Relaxed structures: Nb3AsP2

Biaxial strain was applied to Nb3AsP2 in the (010) plane. Positive strain is tensile. Indices refer to the conventional cell of the ordered crystal (Cm). On the tetragonal axes of the simpler crystal in which P and As aren't told apart, (010) is of the type {100}. The atoms and the rest of the lattice relaxed, so that the only stress is the imposed one.

Nb3AsP2 (Cm), relaxed in r2SCAN (VASP):
{"group": "Cm", "cell": {"a": 12.041, "b": 3.389, "c": 10.087, "beta": 106.21}, "sites": [["As", "2a", 0.4162, 0.5, 0.6406], ["As", "2a", 0.4172, 0.5, 0.3043], ["Nb", "2a", 0.0023, 0.5, 0.1615], ["Nb", "2a", 0.0027, 0.5, 0.8394], ["Nb", "2a", 0.0042, 0.5, 0.5021], ["Nb", "2a", 0.2444, 0, 0.5816], ["Nb", "2a", 0.2456, 0, 0.2485], ["Nb", "2a", 0.2516, 0, 0.9171], ["P", "2a", 0.1656, 0.5, 0.3875], ["P", "2a", 0.1671, 0.5, 0.7245], ["P", "2a", 0.1694, 0.5, 0.0554], ["P", "2a", 0.4182, 0.5, 0.9722]]}

Nb3AsP2 (Cm), relaxed in PBEsol (Quantum ESPRESSO):
{"group": "Cm", "cell": {"a": 11.888, "b": 3.374, "c": 10.031, "beta": 106.33}, "sites": [["As", "2a", 0.4164, 0.5, 0.6409], ["As", "2a", 0.4176, 0.5, 0.3043], ["Nb", "2a", 0.0021, 0.5, 0.1612], ["Nb", "2a", 0.0025, 0.5, 0.8395], ["Nb", "2a", 0.0038, 0.5, 0.5021], ["Nb", "2a", 0.2438, 0, 0.5814], ["Nb", "2a", 0.2452, 0, 0.2483], ["Nb", "2a", 0.2513, 0, 0.917], ["P", "2a", 0.1658, 0.5, 0.3875], ["P", "2a", 0.1674, 0.5, 0.7247], ["P", "2a", 0.17, 0.5, 0.0555], ["P", "2a", 0.4184, 0.5, 0.9722]]}

Nb3AsP2 (Cm), -1% biaxial strain in the (010) plane, relaxed in r2SCAN (VASP):
{"group": "Cm", "cell": {"a": 11.921, "b": 3.419, "c": 9.987, "beta": 106.21}, "sites": [["As", "2a", 0.4162, 0.5, 0.6406], ["As", "2a", 0.4172, 0.5, 0.3043], ["Nb", "2a", 0.0018, 0.5, 0.1615], ["Nb", "2a", 0.0021, 0.5, 0.8391], ["Nb", "2a", 0.0035, 0.5, 0.5019], ["Nb", "2a", 0.2445, 0, 0.5817], ["Nb", "2a", 0.2457, 0, 0.2485], ["Nb", "2a", 0.2515, 0, 0.9171], ["P", "2a", 0.1661, 0.5, 0.3877], ["P", "2a", 0.1675, 0.5, 0.7246], ["P", "2a", 0.17, 0.5, 0.0556], ["P", "2a", 0.4181, 0.5, 0.9722]]}

Nb3AsP2 (Cm), -1% biaxial strain in the (010) plane, relaxed in PBEsol (Quantum ESPRESSO):
{"group": "Cm", "cell": {"a": 11.769, "b": 3.406, "c": 9.931, "beta": 106.33}, "sites": [["As", "2a", 0.4163, 0.5, 0.6409], ["As", "2a", 0.4176, 0.5, 0.3043], ["Nb", "2a", 0.0015, 0.5, 0.1612], ["Nb", "2a", 0.0018, 0.5, 0.8391], ["Nb", "2a", 0.0031, 0.5, 0.5018], ["Nb", "2a", 0.2439, 0, 0.5815], ["Nb", "2a", 0.2453, 0, 0.2483], ["Nb", "2a", 0.2512, 0, 0.917], ["P", "2a", 0.1665, 0.5, 0.3877], ["P", "2a", 0.168, 0.5, 0.7249], ["P", "2a", 0.1707, 0.5, 0.0558], ["P", "2a", 0.4183, 0.5, 0.9722]]}

Nb3AsP2 (Cm), +1% biaxial strain in the (010) plane, relaxed in r2SCAN (VASP):
{"group": "Cm", "cell": {"a": 12.162, "b": 3.36, "c": 10.189, "beta": 106.21}, "sites": [["As", "2a", 0.4163, 0.5, 0.6406], ["As", "2a", 0.4172, 0.5, 0.3043], ["Nb", "2a", 0.0028, 0.5, 0.1615], ["Nb", "2a", 0.0032, 0.5, 0.8397], ["Nb", "2a", 0.0048, 0.5, 0.5024], ["Nb", "2a", 0.2442, 0, 0.5816], ["Nb", "2a", 0.2453, 0, 0.2484], ["Nb", "2a", 0.2515, 0, 0.9171], ["P", "2a", 0.1651, 0.5, 0.3873], ["P", "2a", 0.1666, 0.5, 0.7244], ["P", "2a", 0.1689, 0.5, 0.0551], ["P", "2a", 0.4183, 0.5, 0.9722]]}

Nb3AsP2 (Cm), +1% biaxial strain in the (010) plane, relaxed in PBEsol (Quantum ESPRESSO):
{"group": "Cm", "cell": {"a": 12.007, "b": 3.343, "c": 10.132, "beta": 106.33}, "sites": [["As", "2a", 0.4164, 0.5, 0.6409], ["As", "2a", 0.4176, 0.5, 0.3043], ["Nb", "2a", 0.0027, 0.5, 0.1613], ["Nb", "2a", 0.0031, 0.5, 0.8398], ["Nb", "2a", 0.0046, 0.5, 0.5024], ["Nb", "2a", 0.2436, 0, 0.5814], ["Nb", "2a", 0.245, 0, 0.2482], ["Nb", "2a", 0.2513, 0, 0.917], ["P", "2a", 0.1652, 0.5, 0.3873], ["P", "2a", 0.1668, 0.5, 0.7246], ["P", "2a", 0.1694, 0.5, 0.0553], ["P", "2a", 0.4185, 0.5, 0.9722]]}

Nb3AsP2 (Cm), +2% biaxial strain in the (010) plane, relaxed in r2SCAN (VASP):
{"group": "Cm", "cell": {"a": 12.283, "b": 3.332, "c": 10.289, "beta": 106.21}, "sites": [["As", "2a", 0.4163, 0.5, 0.6407], ["As", "2a", 0.4171, 0.5, 0.3043], ["Nb", "2a", 0.0032, 0.5, 0.1615], ["Nb", "2a", 0.0038, 0.5, 0.8401], ["Nb", "2a", 0.0054, 0.5, 0.5026], ["Nb", "2a", 0.244, 0, 0.5815], ["Nb", "2a", 0.2451, 0, 0.2483], ["Nb", "2a", 0.2514, 0, 0.9171], ["P", "2a", 0.1646, 0.5, 0.3872], ["P", "2a", 0.1663, 0.5, 0.7243], ["P", "2a", 0.1685, 0.5, 0.055], ["P", "2a", 0.4184, 0.5, 0.9722]]}

Nb3AsP2 (Cm), +2% biaxial strain in the (010) plane, relaxed in PBEsol (Quantum ESPRESSO):
{"group": "Cm", "cell": {"a": 12.126, "b": 3.314, "c": 10.232, "beta": 106.33}, "sites": [["As", "2a", 0.4165, 0.5, 0.641], ["As", "2a", 0.4176, 0.5, 0.3043], ["Nb", "2a", 0.0032, 0.5, 0.1613], ["Nb", "2a", 0.0038, 0.5, 0.8402], ["Nb", "2a", 0.0053, 0.5, 0.5026], ["Nb", "2a", 0.2434, 0, 0.5814], ["Nb", "2a", 0.2447, 0, 0.2482], ["Nb", "2a", 0.2512, 0, 0.917], ["P", "2a", 0.1647, 0.5, 0.3871], ["P", "2a", 0.1664, 0.5, 0.7245], ["P", "2a", 0.1689, 0.5, 0.0551], ["P", "2a", 0.4186, 0.5, 0.9723]]}

Nb3AsP2 (Cm), +2% biaxial strain in the (010) plane, other dimensions held, relaxed in r2SCAN (VASP):
{"group": "Cm", "cell": {"a": 12.283, "b": 3.389, "c": 10.289, "beta": 106.21}, "sites": [["As", "2a", 0.4163, 0.5, 0.6406], ["As", "2a", 0.4171, 0.5, 0.3043], ["Nb", "2a", 0.0028, 0.5, 0.1614], ["Nb", "2a", 0.0033, 0.5, 0.8399], ["Nb", "2a", 0.005, 0.5, 0.5024], ["Nb", "2a", 0.2442, 0, 0.5816], ["Nb", "2a", 0.2452, 0, 0.2483], ["Nb", "2a", 0.2515, 0, 0.9171], ["P", "2a", 0.165, 0.5, 0.3873], ["P", "2a", 0.1666, 0.5, 0.7243], ["P", "2a", 0.1688, 0.5, 0.0551], ["P", "2a", 0.4184, 0.5, 0.9723]]}

Nb3AsP2 (Cm), +2% biaxial strain in the (010) plane, other dimensions held, relaxed in PBEsol (Quantum ESPRESSO):
{"group": "Cm", "cell": {"a": 12.126, "b": 3.374, "c": 10.232, "beta": 106.33}, "sites": [["As", "2a", 0.4165, 0.5, 0.6409], ["As", "2a", 0.4176, 0.5, 0.3043], ["Nb", "2a", 0.0027, 0.5, 0.1612], ["Nb", "2a", 0.0032, 0.5, 0.84], ["Nb", "2a", 0.0048, 0.5, 0.5024], ["Nb", "2a", 0.2436, 0, 0.5814], ["Nb", "2a", 0.2449, 0, 0.2482], ["Nb", "2a", 0.2513, 0, 0.917], ["P", "2a", 0.1651, 0.5, 0.3872], ["P", "2a", 0.1668, 0.5, 0.7245], ["P", "2a", 0.1693, 0.5, 0.0553], ["P", "2a", 0.4185, 0.5, 0.9723]]}
